Relaxed structures: BiSbSeTe2

Shear strain was applied to BiSbSeTe2 between [010] and [100]. The strain is the decrease of the right angle between them, in hundredths of a radian. Indices refer to the conventional cell of the ordered crystal (P1). Only the atoms relaxed in the strained cells.

BiSbSeTe2 (Pm), +1.5% shear strain between [010] and [100], relaxed in PBE+D3(BJ):
10
Lattice="0.0322 4.2441 0.0025 7.3348 0.0507 -0.0073 2.264 0.0256 -9.9437" pbc="T T T"
Te 9.571 0.078 -9.931
Bi 4.814 0.045 -8.131
Sb 8.378 2.201 -7.948
Te 3.538 2.165 -6.346
Te 7.188 0.081 -6.2
Te 2.372 4.245 -3.719
Se 6.171 2.152 -3.455
Sb 1.193 2.121 -1.964
Bi 4.893 4.271 -1.949
Se 3.688 2.146 -0.104

BiSbSeTe2 (Pm), +3% shear strain between [010] and [100], relaxed in PBE+D3(BJ):
10
Lattice="0.064 4.2441 0.0025 7.3348 0.1057 -0.0073 2.2642 0.0425 -9.9437" pbc="T T T"
Te 9.571 0.151 -9.931
Bi 4.815 0.085 -8.131
Sb 8.395 2.277 -7.948
Te 3.554 2.202 -6.347
Te 7.189 0.16 -6.2
Te 2.403 4.243 -3.718
Se 6.187 2.183 -3.454
Sb 1.209 2.118 -1.963
Bi 4.924 4.3 -1.949
Se 3.703 2.173 -0.104

BiSbSeTe2 (Pm), +4.5% shear strain between [010] and [100], relaxed in PBE+D3(BJ):
10
Lattice="0.0958 4.2441 0.0024 7.3347 0.1607 -0.0072 2.2643 0.0594 -9.9437" pbc="T T T"
Te 9.571 0.224 -9.93
Bi 4.816 0.125 -8.133
Sb 8.412 2.353 -7.947
Te 3.571 2.24 -6.348
Te 7.189 0.239 -6.2
Te 2.434 4.242 -3.717
Se 6.203 2.214 -3.454
Sb 1.224 2.116 -1.962
Bi 4.955 4.328 -1.95
Se 3.717 2.199 -0.106
